Relaxed structures: FePt3Ni2

In FePt3Ni2, a fraction x of the Pt atoms was replaced by Co. Every composition used one cell of 12 atoms with 6 of these sites, and the atoms and the lattice relaxed.

Fe2CoPt5Ni4 (P1), spin-polarized, relaxed in PBEsol:
12
Lattice="-0.0022 -5.299 -0.0085 5.6744 1.3271 -0.0386 -1.23 2.6572 5.0982" pbc="T T T"
Ni 3.604 -2.631 0.723
Fe 3.588 0.036 0.807
Pt 1.539 -3.968 1.609
Pt 1.54 -1.303 1.602
Pt 5.017 -1.307 2.521
Pt 5.019 1.324 2.52
Co 2.937 -0.006 3.466
Pt 2.922 2.653 3.507
Ni 0.885 -1.3 4.229
Fe 0.885 1.259 4.239
Ni 4.417 -1.275 5.048
Ni 4.416 1.292 5.053

Fe2Co3Pt3Ni4 (P-1), spin-polarized, relaxed in PBEsol:
{"group": "P-1", "cell": {"a": 5.125, "b": 5.685, "c": 5.752, "alpha": 72.7, "beta": 77.73, "gamma": 63.49}, "sites": [["Co", "1e", 0.5, 0.5, 0], ["Co", "2i", 0.0784, 0.6725, 0.336], ["Fe", "2i", 0.1641, 0.8455, 0.6706], ["Ni", "2i", 0.2453, 0.9942, 0.9967], ["Ni", "2i", 0.3282, 0.1733, 0.3321], ["Pt", "1c", 0, 0.5, 0], ["Pt", "2i", 0.4231, 0.3215, 0.666]]}

Fe2Co5PtNi4 (P-1), spin-polarized, relaxed in PBEsol:
{"group": "P-1", "cell": {"a": 5.001, "b": 5.56, "c": 5.584, "alpha": 72.72, "beta": 77.0, "gamma": 63.47}, "sites": [["Co", "1c", 0, 0.5, 0], ["Co", "2i", 0.0771, 0.6645, 0.3403], ["Co", "2i", 0.4131, 0.3306, 0.6606], ["Fe", "2i", 0.1624, 0.838, 0.6655], ["Ni", "2i", 0.2469, 0.0076, 0], ["Ni", "2i", 0.3305, 0.1621, 0.337], ["Pt", "1e", 0.5, 0.5, 0]]}

FeCo3Ni2 (P-1), spin-polarized, relaxed in PBEsol:
{"group": "P-1", "cell": {"a": 4.91, "b": 5.479, "c": 5.514, "alpha": 95.59, "beta": 102.91, "gamma": 116.24}, "sites": [["Co", "1c", 0, 0.5, 0], ["Co", "1e", 0.5, 0.5, 0], ["Co", "2i", 0.2455, 0.3313, 0.3309], ["Co", "2i", 0.2463, 0.6603, 0.6659], ["Fe", "2i", 0.4993, 0.1696, 0.6704], ["Ni", "2i", 0.0004, 0.8328, 0.3337], ["Ni", "2i", 0.2494, 0.0002, 0.9998]]}
